Computed properties of MnAgAu2S4 (I-42m)

This crystal was derived from MnAg3S4 (I-42m) by replacing 66.7% of the Ag by Au in an ordered pattern.

The DFT code relaxed the cell in PBEsol, with the DFT code's soft PAW datasets, plane waves to 420 eV, Gaussian smearing of 0.1 eV. A copy was also relaxed with the hybrid HSE06 and the machine-learned potential MACE-MPA-0.

Computing times, on virtual CPUs of a shared AMD EPYC server
Method | k-points | One run
PBEsol | 9×9×9 | 2.2 min on 1 CPU
r2SCAN | 9×9×9 | 2.5 min on 1 CPU
HSE06 | 7×7×7 | 69 s on 16 CPUs
MACE-MPA-0 | n/a | under 1 s on 1 CPU
PBEsol+DMFT (w2dynamics) | 6×6×6 | not given
One run is the wall time to compute the 8-atom cell from scratch, at fixed geometry with those k-points, plus any analysis of its bands, orbitals and charges, which differs between methods. DMFT's k-points and times are for primitive cells, which can have fewer atoms, and one run covers its bands and all the iterations of its loop.

A machine-learned potential finds that this structure, once disturbed, distorts and gains at least 22 meV per atom. The formation energy's elemental references include antiferromagnetic fcc Mn and the S8 molecule. HSE06 tends to make a metal's bands too wide and its moments too large, so a GGA is often nearer to measurement. The density of states is a broadened average over interpolated bands, and can be 20% or more from the value at the Fermi level itself. Bulk MnAgAu2S4 was computed with parallel spins. At its relaxed geometry under PBEsol, the lower of two antiparallel starts ends about 40 meV per magnetic atom higher, and no other order was tried.

data_MnAgAu2S4
_symmetry_space_group_name_H-M 'I-42m'
_symmetry_Int_Tables_number 121
_cell_length_a 5.585
_cell_length_b 5.585
_cell_length_c 10.425
_cell_angle_alpha 90
_cell_angle_beta 90
_cell_angle_gamma 90
loop_
_atom_site_label
_atom_site_fract_x
_atom_site_fract_y
_atom_site_fract_z
S1 0.2767 0.2767 0.1154
Mn1 0 0 0.5
Ag1 0 0 0
Au1 0 0.5 0.25

Property | Method and value
Formation energy (eV/atom) | PBEsol gives −0.105, HSE06 gives −0.063, MACE-MPA-0 gives −0.121
Spin moment per atom (μB) | PBEsol gives 0.25, HSE06 gives 0.25
Volume per atom (Å³) | PBEsol gives 20.32, HSE06 gives 22.14, MACE-MPA-0 gives 21.74
Density of states within 0.4 eV of E_F (states/eV per atom) | PBEsol gives 0.48, HSE06 gives 0.41

It has no band gap in PBEsol, and the states at the Fermi level are mainly S p and Mn d. It has none in HSE06 either. Dynamical mean-field theory (PBEsol+DMFT in w2dynamics; U = 6 eV and J = 0.76 eV on Mn d; a static U of 3 eV on S p) describes the paramagnet at 600 K. Such results depend on U and J, and some true Mott insulators stay metals. The paramagnet is a bad metal, in which d electrons of Mn scatter too strongly to form quasiparticles, so it has no mass enhancement. It has unscreened d moments of up to 2.2 μB.

At 0 K, PBEsol finds a vibration that is very soft or unstable.